Computed properties of BaLaZn2Ge2 (P-3m1)

This crystal was built from BaLaZn2Si2 (P-3m1) by replacing Si by Ge.

How was it computed?
r2SCAN: meta-GGA DFT (our DFT code), gave the structure
HSE06: hybrid DFT (our DFT code), relaxed for itself

Computing times, on virtual CPUs of a shared AMD EPYC server
Method | k-points | One run
r2SCAN (our DFT code) | 11×11×4 | 36 s on 1 CPU
LAK (VASP) | 11×11×4 | not given
rMS-RPBEl (VASP) | 11×11×4 | not given
HSE03 (our DFT code) | 9×9×3 | 39 s on 4 CPUs
HSE06 (our DFT code) | 9×9×3 | 40 s on 4 CPUs
One run is the wall time to compute the 6-atom cell from scratch, at fixed geometry with those k-points, plus any analysis of its bands, orbitals and charges, which differs between methods.

The plasma energy is the unscreened one, from the bands' slopes on the Fermi surface, which was sampled on a fine grid of its own, and not on the k-mesh. It is not the plasmon's energy, which is shifted by transitions between bands. Among metals that have been measured, Drude fits to optical data mostly come within 10% of such values for simple and noble metals. They are up to about 40% lower for transition metals and their compounds, and lower still for strongly correlated ones. The mean over directions is a root mean square, and can be far from the value in any one direction: here the values in the basal plane and along c differ by a factor of up to 2.8. The resistivity is only the part that phonons cause in a perfect, ordered crystal, by the Boltzmann equation with harmonic phonons and no thermal expansion. In tests, half of 74 compounds measured 1.1 to 2 times r2SCAN's value, or 1.2 to 2.1 times PBEsol's, in part from their defects. A quarter measured more, carbides often several times as much, and a few about a third less than was computed. With a mean free path under about 3 nm a real metal's resistivity begins to saturate. That is left out, and may be why PBEsol puts titanium's and vanadium's about 25% high. Vanadium's is 60% high in r2SCAN, which makes its coupling too strong. The mean over directions is the inverse of the mean conductivity, and is near a polycrystal's value. HSE06 tends to make a metal's bands too wide and its moments too large, so a GGA is often nearer to measurement.

Where are the atoms?
data_BaLaZn2Ge2
_symmetry_space_group_name_H-M 'P-3m1'
_symmetry_Int_Tables_number 164
_cell_length_a 4.332
_cell_length_b 4.332
_cell_length_c 9.335
_cell_angle_alpha 90
_cell_angle_beta 90
_cell_angle_gamma 120
loop_
_atom_site_label
_atom_site_fract_x
_atom_site_fract_y
_atom_site_fract_z
Ge1 0.6667 0.3333 0.2696
Zn1 0.3333 0.6667 0.2764
Ba1 0 0 0
La1 0 0 0.5

What does the calculation predict?
Method | Formation energy (eV/atom) | Volume per atom (Å³) | Resistivity from phonons at 300 K (mean over directions), in μΩ cm | Drude plasma energy (mean over directions), in eV
r2SCAN | −0.693 | 25.28 | 113.1 | 2.26
HSE06 | −0.663 | 25.51 | n/a | n/a

It has no band gap in r2SCAN. It has none in HSE03 or HSE06 either.

What is known of its stability?
At 0 K, r2SCAN finds no imaginary vibration in a supercell of 192 atoms.